Crystal record: V4Rh4Ga2BiSb (I-4)

This crystal was derived from Nb2Co2GaSb (I-42d) by replacing 50% of the Sb by Bi in an ordered pattern, then replacing Co by Rh, then replacing Nb by V.

HSE06: hybrid DFT (our DFT code), gave the structure
r2SCAN: meta-GGA DFT (our DFT code), relaxed for itself
PET-MAD-S 1.6: machine-learned potential, relaxed for itself

Computing times, on virtual CPUs of a shared AMD EPYC server
Method | k-points | One run
HSE06 (our DFT code) | 3×3×3 | 59 s on 2 CPUs
r2SCAN (our DFT code) | 6×6×6 | 2.2 min on 1 CPU
r2SCAN+rVV10 (our DFT code) | 6×6×6 | 92 s on 1 CPU
TASK (VASP) | 6×6×6 | not given
PET-MAD-S 1.6 | n/a | under 1 s on 1 CPU
One run is the wall time to compute the 12-atom cell from scratch, at fixed geometry with those k-points, plus any analysis of its bands, orbitals and charges, which differs between methods. Semilocal runs correct the energies, forces and stresses of HSE06 (our DFT code) for a coarse k-mesh, and a single run's time leaves them out.

Spin-orbit coupling is left out of the properties listed below, though the crystal holds Bi and Sb. The HSE06 k-mesh is coarse, which can put its gap about 0.05 eV off.

The crystal is tetragonal (I-4). Its primitive cell in POSCAR format:
V4Rh4Ga2BiSb
1.0
-2.9532 2.9532 5.9041
2.9532 -2.9532 5.9041
2.9532 2.9532 -5.9041
Rh Ga V Bi Sb
4 2 4 1 1
Direct
0.6411 0.6217 0.5094
0.3783 0.8877 0.0194
0.1123 0.1317 0.4906
0.8683 0.3589 0.9806
0.75 0.25 0.5
0 0 0
0.9917 0.4917 0.5
0.5083 0.0083 0.5
0.757 0.757 0
0.243 0.243 0
0.25 0.75 0.5
0.5 0.5 0

Property | HSE06 | r2SCAN | PET-MAD-S 1.6
Band gap (eV) | 1.14 | 0.45 | n/a
Formation energy (eV/atom) | −0.423 | −0.319 | −0.285
Volume per atom (Å³) | 17.16 | 17.40 | 17.44
Bulk modulus (GPa) | n/a | n/a | 152
Shear modulus (GPa) | n/a | n/a | 42
Debye temperature from elasticity (K) | n/a | n/a | 285

In HSE06 the gap is nearly direct.

At 0 K, HSE06 finds no imaginary vibration at the zone centre.